Relaxed structures: WMoO6

In WMoO6, every W atom was replaced by Cr, Te or Re. Each began in the structure of WMoO6, and the atoms and the lattice relaxed within its symmetry.

WMoO6 (P4mm), relaxed in vdW-DF2 (SIESTA):
{"group": "P4mm", "cell": {"a": 5.392, "c": 4.151}, "sites": [["Mo", "1a", 0, 0, 0.0815], ["O", "1a", 0, 0, 0.5028], ["O", "1b", 0.5, 0.5, 0.4938], ["O", "4d", 0.2499, 0.2499, 0.0001], ["W", "1b", 0.5, 0.5, 0.9214]]}

ReMoO6 (P4mm), relaxed in r2SCAN (VASP):
{"group": "P4mm", "cell": {"a": 5.314, "c": 3.839}, "sites": [["Mo", "1a", 0, 0, 0.0501], ["O", "1a", 0, 0, 0.5074], ["O", "1b", 0.5, 0.5, 0.4908], ["O", "4d", 0.2523, 0.2523, 0.9991], ["Re", "1b", 0.5, 0.5, 0.9553]]}

ReMoO6 (P4mm), relaxed in vdW-DF2 (SIESTA):
{"group": "P4mm", "cell": {"a": 5.429, "c": 3.918}, "sites": [["Mo", "1a", 0, 0, 0.0455], ["O", "1a", 0, 0, 0.5088], ["O", "1b", 0.5, 0.5, 0.4921], ["O", "4d", 0.2535, 0.2535, 0.9993], ["Re", "1b", 0.5, 0.5, 0.9565]]}
